Crystal record: Sr3Sc3Ga2 (P-4m2)

This crystal was built from Sr3Zr3Ga2 (P-4m2; itself made from Ce3Al by substitution) by replacing Zr by Sc.

The geometry is from PBEsol (GPAW, 550 eV cutoff) under symmetry constraints. Values from the machine-learned potential PET-OMat-S follow a separate relaxation.

Computing times, on virtual CPUs of a shared server
Method | k-points | One run
PBEsol (GPAW) | 8×8×4 | 2.9 min on 6 CPUs
PET-OMat-S | n/a | under 1 s on 1 CPU
One run is the wall time to compute the 8-atom cell from scratch, at fixed geometry with those k-points, plus any analysis of its bands, orbitals and charges, which differs between methods.

A machine-learned potential finds that this structure, once disturbed, distorts and gains at least 96 meV per atom. The density of states is a broadened average over interpolated bands, and can be 20% or more from the value at the Fermi level itself.

The crystal is tetragonal (P-4m2). Its primitive cell in extended XYZ format, in Å:
8
Lattice="4.7854 0 0 0 4.7854 0 0 0 9.416" pbc="T T T"
Ga 0 0 0
Ga 0 0 4.708
Sr 0 2.393 2.395
Sr 2.393 2.393 0
Sr 2.393 0 7.021
Sc 2.393 0 2.628
Sc 0 2.393 6.787
Sc 2.393 2.393 4.708

Property | Method and value
Formation energy (eV/atom) | PBEsol gives 0.017, PET-OMat-S gives 0.024
Volume per atom (Å³) | PBEsol gives 26.95, PET-OMat-S gives 28.30
Bulk modulus (GPa) | PET-OMat-S gives 29
Density of states at E_F (states/eV per atom) | PBEsol gives 1.17

It has no band gap in PBEsol, and the states at the Fermi level are mainly Sc d.

At 0 K, PET-OMat-S finds it unstable, with imaginary vibration in a supercell of 32 atoms (down to 69i cm⁻¹).